Relaxed structures: SrO2

In SrO2, every Sr atom was replaced by Ca or Ba. Each began in the structure of SrO2, and the atoms and the lattice relaxed within its symmetry.

SrO2 (I4/mmm), unstable to distortion according to a learned potential, relaxed in LDA (GPAW):
{"group": "I4/mmm", "cell": {"a": 3.482, "c": 6.475}, "sites": [["O", "4e", 0, 0, 0.3871], ["Sr", "2a", 0, 0, 0]]}

CaO2 (I4/mmm), held on the lattice of SrO2, relaxed in PBEsol (ABINIT):
{"group": "I4/mmm", "cell": {"a": 3.512, "c": 6.614}, "sites": [["Ca", "2a", 0, 0, 0], ["O", "4e", 0, 0, 0.3875]]}

CaO2 (I4/mmm), held on the lattice of SrO2, relaxed in LDA (SIESTA):
{"group": "I4/mmm", "cell": {"a": 3.488, "c": 6.51}, "sites": [["Ca", "2a", 0, 0, 0], ["O", "4e", 0, 0, 0.3857]]}
